Crystal record: ThIn4C4 (I4/m)

This crystal was modelled from ThAl4C4 (I4/m) by replacing Al by In.

The DFT code relaxed the cell in r2SCAN, with the DFT code's soft PAW datasets, plane waves to 500 eV, Gaussian smearing of 0.1 eV. That geometry also served for the hybrid HSE06. A copy was also relaxed with PBEsol.

Computing times, on virtual CPUs of a shared Intel Xeon (Granite Rapids) server
Method | k-points | One run
r2SCAN | 9×9×9 | 2.5 min on 2 CPUs
PBEsol | 9×9×9 | 2.5 min on 1 CPU
r2SCAN+SOC | 9×9×9 | 17 min on 2 CPUs
HSE06 | 5×5×5 | 4.4 min on 2 CPUs
One run is the wall time to compute the 9-atom cell from scratch, at fixed geometry with those k-points, plus any analysis of its bands, orbitals and charges, which differs between methods.

A machine-learned potential finds that this structure, once disturbed, distorts and gains at least 30 meV per atom. Spin-orbit coupling is left out of the properties listed below, though the crystal holds Th. The formation energy's elemental references include diamond-cubic C.

The crystal is tetragonal (I4/m). Its primitive cell in fractional coordinates:
a, b, c = 6.677, 6.677, 6.677 Å; α, β, γ = 94.07°, 94.07°, 149.11°
C 0.5735 0.7279 0.3014
C 0.4265 0.2721 0.6986
C 0.2721 0.5735 0.8456
C 0.7279 0.4265 0.1544
In 0.165 0.3551 0.5201
In 0.835 0.6449 0.4799
In 0.6449 0.165 0.8099
In 0.3551 0.835 0.1901
Th 0 0 0

Th has 8 C at 2.81 Å; In has 4 C at 2.21 to 2.50 Å.

Band gap (eV): r2SCAN gives 0.43, HSE06 gives 0.67, PBEsol gives 0.17
Formation energy (eV/atom): r2SCAN gives 0.582, PBEsol gives 0.720
Volume per atom (Å³): r2SCAN gives 16.37, PBEsol gives 15.99
Bulk modulus (GPa): r2SCAN gives 126, PBEsol gives 127
Harmonic-mean electron mass (m_e): r2SCAN gives 0.292
Harmonic-mean hole mass (m_e): r2SCAN gives 0.26

In r2SCAN the gap is indirect; the valence edge is mainly C p.

At 0 K, PBEsol finds it unstable, with imaginary vibration at the zone centre (down to 51i cm⁻¹). In r2SCAN it is unstable against its elements.